Relaxed structures: GaVC2

In GaVC2, one Ga atom in 10 (site 5 of 5) was replaced by Ge, Sn or Hg. All runs used one cell of 40 atoms, in which the atoms and the lattice relaxed.

GaVC2 (P1), relaxed in PBEsol (doubtful):
40
Lattice="3.2785 -0.3574 5.5575 3.2785 0.3579 -5.5575 -1.6383 12.9773 -0.0001" pbc="T T T"
C 1.64 10.534 -3.993
Ga 1.64 12.543 -3.742
C 3.279 7.819 -3.133
Ga 3.279 9.865 -3.047
C 0.001 13.041 -2.711
C 3.28 13.041 -2.711
Ga 1.64 2.105 -2.58
C 1.639 5.429 -2.404
V 1.64 7.228 -2.253
C 3.279 2.712 -1.573
Ga 3.279 4.716 -1.514
C 0.001 10.467 -1.07
C 3.279 10.467 -1.07
V 0.001 12.418 -0.985
V 3.28 12.419 -0.985
C 1.64 7.827 -0.356
C 4.918 7.827 -0.356
V 1.64 9.822 -0.221
V 4.919 9.823 -0.221
C 3.278 0.007 -0.107
V 0 1.956 0.112
V 3.279 1.956 0.112
C 0 5.332 0.391
C 3.279 5.332 0.391
V 0 7.13 0.513
V 3.279 7.13 0.513
C 1.64 2.484 1.048
C 4.918 2.484 1.048
Ga 1.639 4.527 1.228
Ga 4.918 4.527 1.228
C 1.64 10.177 1.564
Ga 1.64 12.186 1.815
C 3.279 7.461 2.424
Ga 3.279 9.508 2.511
Ga 1.64 1.747 2.977
C 1.639 5.071 3.153
V 1.64 6.871 3.305
C 3.279 2.354 3.985
Ga 3.279 4.359 4.043
C 3.278 -0.35 5.45

Ge substituting for Ga (site 5 of 5) in GaVC2 (P1), 1 in 10, relaxed in PBEsol:
40
Lattice="3.2706 -0.3584 5.5671 3.2745 0.3554 -5.5696 -1.6422 12.9447 0.0001" pbc="T T T"
C 1.626 10.511 -3.998
Ga 1.63 12.502 -3.744
C 3.27 7.789 -3.149
Ga 3.267 9.83 -3.058
C 3.267 12.997 -2.711
C -0.005 13.082 -2.725
Ge 1.637 2.106 -2.613
C 1.636 5.405 -2.4
V 1.636 7.215 -2.255
C 3.23 2.671 -1.616
Ga 3.27 4.703 -1.513
C 3.267 10.448 -1.078
C -0.005 10.454 -1.074
V -0.007 12.379 -0.981
V 3.266 12.386 -0.979
C 1.635 7.812 -0.36
C 4.906 7.81 -0.365
V 1.633 9.797 -0.22
V 4.898 9.795 -0.222
C 3.26 0.021 -0.102
V 0.006 1.95 0.119
V 3.263 1.948 0.117
C 0 5.306 0.386
C 3.272 5.304 0.384
V -0.003 7.117 0.511
V 3.271 7.115 0.51
C 1.635 2.464 1.044
C 4.908 2.468 1.08
Ga 1.635 4.538 1.238
Ga 4.908 4.547 1.24
C 1.633 10.155 1.571
Ga 1.629 12.146 1.825
C 3.265 7.431 2.422
Ga 3.265 9.466 2.511
Ga 1.635 1.725 2.985
C 1.634 5.036 3.168
V 1.632 6.851 3.313
C 3.315 2.314 3.953
Ga 3.273 4.346 4.056
C 3.286 -0.336 5.466

Sn substituting for Ga (site 5 of 5) in GaVC2 (P1), 1 in 10, relaxed in PBEsol:
40
Lattice="3.2867 -0.3606 5.5894 3.2905 0.3575 -5.5918 -1.6504 13.0256 0.0002" pbc="T T T"
C 1.641 10.54 -4.016
Ga 1.661 12.537 -3.791
C 3.281 7.836 -3.155
Ga 3.282 9.879 -3.057
C 3.283 13.082 -2.74
Sn 1.644 2.101 -2.594
C 1.644 5.443 -2.409
V 1.643 7.263 -2.263
C 3.366 2.758 -1.539
Ga 3.301 4.788 -1.51
C -0.005 10.484 -1.065
C 3.284 10.507 -1.074
V -0.007 12.414 -0.978
V 3.282 12.448 -0.999
C 1.645 7.857 -0.365
C 4.93 7.854 -0.364
V 1.642 9.843 -0.222
V 4.921 9.84 -0.223
C 1.634 13.03 -0.124
V 0.007 1.95 0.127
V 3.277 1.948 0.126
C 0.007 5.372 0.396
C 3.281 5.368 0.395
V -0.001 7.18 0.519
V 3.286 7.177 0.519
C 1.643 2.501 1.049
C 4.932 2.548 0.987
Ga 1.643 4.574 1.239
Ga 4.932 4.62 1.236
C 1.633 10.179 1.575
Ga 1.614 12.177 1.799
C 3.287 7.479 2.436
Ga 3.282 9.524 2.526
C 3.281 12.621 2.833
Ga 1.642 1.736 2.977
C 1.642 5.109 3.166
V 1.641 6.918 3.324
C 3.21 2.4 4.052
Ga 3.273 4.429 4.08
C 3.295 -0.353 5.467

Hg substituting for Ga (site 5 of 5) in GaVC2 (P1), 1 in 10, relaxed in PBEsol (doubtful):
40
Lattice="3.2827 -0.3548 5.564 3.2829 0.3547 -5.5641 -1.6416 13.132 0.0168" pbc="T T T"
C 1.653 10.617 -3.994
Ga 1.674 12.635 -3.775
C 3.28 7.913 -3.118
Ga 3.282 9.961 -3.027
C 3.283 13.198 -2.715
Hg 1.641 2.067 -2.596
C 1.642 5.512 -2.399
V 1.639 7.323 -2.242
C 3.401 2.839 -1.456
Ga 3.284 4.838 -1.495
C 0 10.551 -1.052
C 3.283 10.586 -1.057
V 0 12.513 -0.986
V 3.283 12.539 -0.983
C 1.643 7.918 -0.348
C 4.922 7.917 -0.343
V 1.641 9.917 -0.216
V 4.925 9.915 -0.216
C 1.643 13.116 -0.119
V 0.044 1.944 0.144
V 3.239 1.943 0.145
C 0.014 5.439 0.415
C 3.267 5.436 0.415
V 0.002 7.237 0.531
V 3.281 7.235 0.532
C 4.924 2.624 0.861
C 1.641 2.545 1.098
Ga 1.641 4.593 1.249
Ga 4.924 4.646 1.235
C 1.63 10.261 1.57
Ga 1.61 12.279 1.79
C 3.285 7.565 2.444
Ga 3.283 9.627 2.524
C 3.283 12.619 2.814
Ga 1.642 1.747 2.987
C 1.64 5.178 3.166
V 1.643 6.977 3.322
C 3.165 2.486 4.107
Ga 3.28 4.484 4.068
C 1.639 12.763 5.445
